Relaxed structures: SiGe2S6

In SiGe2S6, every Si atom was replaced by Sn or Pb. Each began in the structure of SiGe2S6, and the atoms and the lattice relaxed within its symmetry.

SiGe2S6 (Fdd2), relaxed in PBEsol:
{"group": "Fdd2", "cell": {"a": 11.038, "b": 22.063, "c": 7.958}, "sites": [["Ge", "16b", 0.1118, 0.1123, 0.2521], ["S", "16b", 0.0424, 0.4286, 0.3369], ["S", "16b", 0.0856, 0.368, 0.7722], ["S", "16b", 0.0909, 0.2708, 0.4026], ["Si", "8a", 0, 0, 0.01]]}

PbGe2S6 (Fdd2), relaxed in r2SCAN:
{"group": "Fdd2", "cell": {"a": 11.598, "b": 24.339, "c": 7.26}, "sites": [["Ge", "16b", 0.1128, 0.362, 0.5027], ["Pb", "8a", 0, 0, 0.0163], ["S", "16b", 0.0483, 0.4216, 0.2969], ["S", "16b", 0.0544, 0.3823, 0.7883], ["S", "16b", 0.0639, 0.2772, 0.4228]]}
